Computed properties of V2NI (P-6m2)

This crystal was modelled from V2PI (P-6m2; itself made from VSe by substitution) by replacing P by N.

PBEsol: plane-wave DFT, gave the structure
MACE-MPA-0: machine-learned potential, relaxed for itself

Computing times, on virtual CPUs of a shared Intel Xeon (Granite Rapids) server
Method | k-points | One run
PBEsol | 12×12×7 | 29 s on 1 CPU
r2SCAN | 12×12×7 | 82 s on 1 CPU
HSEsol | 7×7×4 | 1.8 min on 1 CPU
MACE-MPA-0 | n/a | under 1 s on 1 CPU
One run is the wall time to compute the 4-atom cell from scratch, at fixed geometry with those k-points, plus any analysis of its bands, orbitals and charges, which differs between methods.

The cell's proportions changed by 34% as it relaxed. The density of states is a broadened average over interpolated bands, and can be 20% or more from the value at the Fermi level itself. The formation energy's elemental references include the I2 molecule. The Fermi velocity is from interpolated bands, which at times puts it 10 to 20% too low.

Property | PBEsol | MACE-MPA-0
Formation energy (eV/atom) | −0.137 | −0.210
Volume per atom (Å³) | 13.86 | 13.34
Bulk modulus (GPa) | n/a | 133
Density of states at E_F (states/eV per atom) | 0.77 | n/a
Mean Fermi velocity (10⁵ m/s) | 2.5 | n/a

It has no band gap in PBEsol, and the states at the Fermi level are mainly V d.

At 0 K, MACE-MPA-0 finds a vibration that is very soft or unstable.

The crystal is hexagonal (P-6m2). Its primitive cell in extended XYZ format, in Å:
4
Lattice="-1.5533 2.6905 0 -1.5533 -2.6905 0 0 0 6.6305" pbc="T T T"
N -1.553 -0.897 0
V 0 0 1.111
V 0 0 5.52
I -1.553 0.897 3.315